Computed properties of W3MoGeSi7 (Pm)

The starting structure is that of WSi2 (I4/mmm), with 1/4 of the W replaced by Mo and 1/8 of the Si replaced by Ge in one ordered arrangement.

Structure relaxed by r2SCAN in the program VASP. Relaxed separately: PBEsol (GPAW) and the machine-learned potential PET-OMat-S.

Computing times, on virtual CPUs of a shared Intel Xeon server
Method | k-points | One run
r2SCAN (VASP) | 7×7×4 | not given
r2SCAN (GPAW) | 7×7×4 | 2.8 min on 8 CPUs
PBEsol (GPAW) | 7×7×4 | 1.9 min on 6 CPUs
LAK (VASP) | 7×7×4 | not given
PET-OMat-S | n/a | under 1 s on 1 CPU
One run is the wall time to compute the 12-atom cell from scratch, at fixed geometry with those k-points, plus any analysis of its bands, orbitals and charges, which differs between methods.

The density of states is a broadened average over interpolated bands, and can be 20% or more from the value at the Fermi level itself.

The crystal is monoclinic (Pm). Its primitive cell in POSCAR format:
W3MoGeSi7
1.0
0.0148 -4.5402 0
0 0 4.5631
-7.8922 0.0161 0
Si Ge Mo W
7 1 1 3
Direct
0.4972 0 0.8312
0.0019 0 0.6715
0.5038 0 0.1629
0.7476 0.5 0.5831
0.2572 0.5 0.4198
0.2456 0.5 0.0815
0.7522 0.5 0.9169
0.9993 0 0.334
0.2499 0.5 0.7499
0.9998 0 0.9973
0.5011 0 0.5034
0.7444 0.5 0.2484

Formation energy (eV/atom): r2SCAN gives −0.280, PBEsol gives −0.420, PET-OMat-S gives −0.310
Volume per atom (Å³): r2SCAN gives 13.63, PBEsol gives 13.58, PET-OMat-S gives 13.86
Bulk modulus (GPa): PET-OMat-S gives 206
Density of states within 0.4 eV of E_F (states/eV per atom): r2SCAN gives 0.11, PBEsol gives 0.14

It has no band gap in r2SCAN, and the states at the Fermi level are mainly W d and Mo d.

At 0 K, PET-OMat-S finds no imaginary vibration in a supercell of 48 atoms.